Relaxed structures: CaFe2P2

The outermost plane of P on both faces of a (101) film of CaFe2P2 was replaced by As or Sb. The film has 10 atoms in its cell. They relaxed, at the in-plane lattice that an earlier step gave it.

A (101) film of CaFe2P2, about 7 Å thick, relaxed in PBE (VASP) (doubtful):
10
Lattice="3.8292 0 0 -1.9146 5.3188 0 0 0 19.1405" pbc="T T F"
P 0 4.582 6.502
Fe 1.915 3.767 7.019
Ca 0 1.373 7.566
Fe 0 4.351 8.717
P 1.915 3.323 9.123
P 1.915 0.812 10.017
Fe 1.915 5.103 10.423
Ca 0 2.763 11.574
Fe 1.915 0.369 12.122
P 1.915 4.872 12.638

A (101) film of CaFe2P2, about 7 Å thick, with As for the outermost P, spin-polarized, relaxed in PBE (VASP):
10
Lattice="3.8292 0 0 -1.9146 5.3188 0 0 0 19.1353" pbc="T T F"
As 0 4.76 6.28
Fe 1.915 3.795 7.067
Ca 0 1.409 7.583
Fe 0 4.341 8.693
P 1.915 3.316 9.177
P 1.915 0.819 9.959
Fe 1.915 5.113 10.442
Ca 0 2.726 11.552
Fe 1.915 0.34 12.069
As 1.915 4.694 12.855

A (101) film of CaFe2P2, about 7 Å thick, with Sb for the outermost P, spin-polarized, relaxed in PBE (VASP):
10
Lattice="3.8292 0 0 -1.9146 5.3188 0 0 0 19.1353" pbc="T T F"
Sb 0 5.044 5.956
Fe 1.915 3.774 6.949
Ca 0 1.445 7.801
Fe 0 4.408 8.612
P 1.915 3.398 9.074
P 1.915 0.737 10.062
Fe 1.915 5.046 10.523
Ca 0 2.691 11.334
Fe 1.915 0.361 12.186
Sb 1.915 4.41 13.179
